Crystal record: Sn6Pb2SSe5Te2 (Pm)

This crystal was built from Ge8SSe5Te2 (Pm; itself made from GeSe by substitution) by replacing 75% of the Ge by Sn in an ordered pattern, then replacing Ge by Pb.

We optimised the atoms and lattice with plane-wave r2SCAN in VASP, keeping the symmetry. We then ran the hybrid PBE0@PBE (GPAW) on the result. For comparison we relaxed it with PBEsol (VASP).

Computing times, on virtual CPUs of a shared server
Method | k-points | One run
r2SCAN (VASP) | 3×7×2 | not given
r2SCAN (GPAW) | 3×7×2 | 10 min on 8 CPUs
PBEsol (VASP) | 3×7×2 | not given
GLLB-SC (GPAW) | 3×7×2 | 2.7 min on 4 CPUs
PBE0@PBE (GPAW) | 2×4×1 | 2.2 min on 6 CPUs
One run is the wall time to compute the 16-atom cell from scratch, at fixed geometry with those k-points, plus any analysis of its bands, orbitals and charges, which differs between methods.

The PBE0@PBE k-mesh misses a band edge, which was reached by a step of 0.31 eV along the r2SCAN bands. Spin-orbit coupling is left out of the properties listed below, though the crystal holds Pb and Te. The formation energy's elemental references include the S8 molecule. A review of the runs doubts the band gap and harmonic-mean electron mass from r2SCAN (VASP), as the k-points may have missed a band edge, or a crossing of bands.

The crystal is monoclinic (Pm). Its primitive cell in POSCAR format:
Sn6Pb2SSe5Te2
1.0
9.3253 0 0.0206
0 4.2481 0
-4.6394 0 11.9595
S Sn Pb Se Te
1 6 2 5 2
Direct
0.3063 0.5 0.1497
0.0036 0 0.1245
0.0001 0.5 0.881
0.8974 0.5 0.3746
0.4752 0.5 0.8704
0.3753 0.5 0.3643
0.6313 0 0.6196
0.1186 0 0.6177
0.4713 0 0.1083
0.1812 0 0.8579
0.8214 0.5 0.1513
0.3386 0.5 0.6473
0.841 0.5 0.6539
0.1732 0 0.3517
0.6735 0 0.3626
0.6919 0 0.8654

Property | Method and value
Band gap (eV) | r2SCAN gives 0.96, PBE0@PBE gives 1.73, PBEsol gives 0.39
Formation energy (eV/atom) | r2SCAN gives −0.446, PBEsol gives −0.412
Volume per atom (Å³) | r2SCAN gives 29.64, PBEsol gives 27.22
Harmonic-mean electron mass (m_e) | r2SCAN gives 0.276, PBEsol gives 0.175

In r2SCAN the gap is indirect; the valence edge is mainly Sn s, Se p and Te p; the conduction edge is mainly Sn p and Pb p.

At 0 K, the machine-learned potential PET-OMat-S finds no imaginary vibration in a supercell of 64 atoms.